Hg2Pb3S4Se (I-4m2)

Hg2Pb3S4Se was derived from Hg2Zn3S4Se (I-4m2; itself made from Zn5S4Se by substitution) by replacing Zn by Mg, then replacing Mg by Pb.

VASP relaxed the cell in HSE06, with PBE PAW potentials (S, Se, Hg, Pb_d), a 450 eV cutoff, Gaussian smearing of 0.02 eV, 25% exact exchange screened at 0.2 1/Å, and energies, forces and stresses corrected to twice the k-points along each axis by r2SCAN's change. That geometry also served for LAK (VASP). A copy was also relaxed with r2SCAN (VASP) and the machine-learned potential MACE-MPA-0.

Computing times, on virtual CPUs of a shared Intel Xeon server
Method | k-points | One run
HSE06 (VASP) | 3×3×3 | 8.5 min on 8 CPUs
r2SCAN (VASP) | 5×5×5 | 4.4 min on 2 CPUs
LAK (VASP) | 5×5×5 | 11 min on 1 CPU
TASK (VASP) | 5×5×5 | 5 min on 2 CPUs
sX-LDA (VASP) | 3×3×3 | 4.2 min on 16 CPUs
MACE-MPA-0 | n/a | under 1 s on 1 CPU
One run is the wall time to compute the 10-atom cell from scratch, at fixed geometry with those k-points, plus any analysis of its bands, orbitals and charges, which differs between methods. Semilocal runs correct the energies, forces and stresses of HSE06 (VASP) for a coarse k-mesh, and a single run's time leaves them out.

A machine-learned potential finds that this structure, once disturbed, distorts and gains at least 90 meV per atom. Spin-orbit coupling is left out of the properties listed below, though the crystal holds Hg and Pb. The formation energy's elemental references include the S8 molecule. The HSE06 k-mesh is coarse, which can put its gap about 0.1 eV off.

Method | Band gap (eV) | Formation energy (eV/atom) | Volume per atom (Å³) | Harmonic-mean hole mass (m_e)
HSE06 | 1.36 | −0.272 | 32.27 | n/a
r2SCAN | 1.02 | −0.309 | 32.28 | 0.66
MACE-MPA-0 | n/a | −0.246 | 33.20 | n/a
LAK | 1.12 | n/a | n/a | n/a

In HSE06 the gap is indirect.

At 0 K, MACE-MPA-0 finds a vibration that is very soft or unstable.

data_Hg2Pb3S4Se
_symmetry_space_group_name_H-M 'I-4m2'
_symmetry_Int_Tables_number 119
_cell_length_a 4.443
_cell_length_b 4.443
_cell_length_c 32.703
_cell_angle_alpha 90
_cell_angle_beta 90
_cell_angle_gamma 90
loop_
_atom_site_label
_atom_site_fract_x
_atom_site_fract_y
_atom_site_fract_z
S1 0.5 0 0.137
S2 0 0.5 0.0543
Pb1 0 0 0.3092
Pb2 0 0 0.5
Se1 0 0.5 0.25
Hg1 0 0 0.0955

Hg has 4 S at 2.60 Å.